Relaxed structures: Cu2ZnSnS4

Shear strain was applied to Cu2ZnSnS4 between [001] and [110]. The strain is the decrease of the right angle between them, in hundredths of a radian. Only the atoms relaxed in the strained cells.

Cu2ZnSnS4 (I-4), +1.5% shear strain between [001] and [110], relaxed in PBEsol (GPAW):
8
Lattice="5.3846 0.0403 -3.8057 5.3846 0.0403 3.8057 -5.4132 -3.846 0" pbc="T T T"
S 6.783 0.031 -2.004
Zn 2.678 -1.888 -1.9
S 3.974 -1.964 0.031
S -1.414 -1.806 -0.028
Cu 0 -0.013 -0.002
Sn 5.385 0.034 -0.003
Cu 2.678 -1.893 1.904
S 1.369 -3.757 2.001

Cu2ZnSnS4 (I-4), +3% shear strain between [001] and [110], relaxed in PBEsol (GPAW):
8
Lattice="5.3846 0.0806 -3.8057 5.3846 0.0806 3.8057 -5.4418 -3.8864 0" pbc="T T T"
S 6.783 0.091 -2.006
Zn 2.665 -1.873 -1.896
S 3.962 -1.926 0.033
S -1.43 -1.809 -0.026
Cu -0.001 -0.026 -0.004
Sn 5.386 0.068 -0.005
Cu 2.662 -1.882 1.906
S 1.34 -3.738 2

Cu2ZnSnS4 (I-4), +4.5% shear strain between [001] and [110], relaxed in PBEsol (GPAW):
8
Lattice="5.3846 0.121 -3.8057 5.3846 0.121 3.8057 -5.4703 -3.9267 0" pbc="T T T"
S 6.784 0.152 -2.008
Zn 2.652 -1.857 -1.893
S 3.95 -1.887 0.035
S -1.446 -1.812 -0.026
Cu -0.003 -0.039 -0.006
Sn 5.388 0.101 -0.008
Cu 2.647 -1.872 1.907
S 1.31 -3.719 1.999
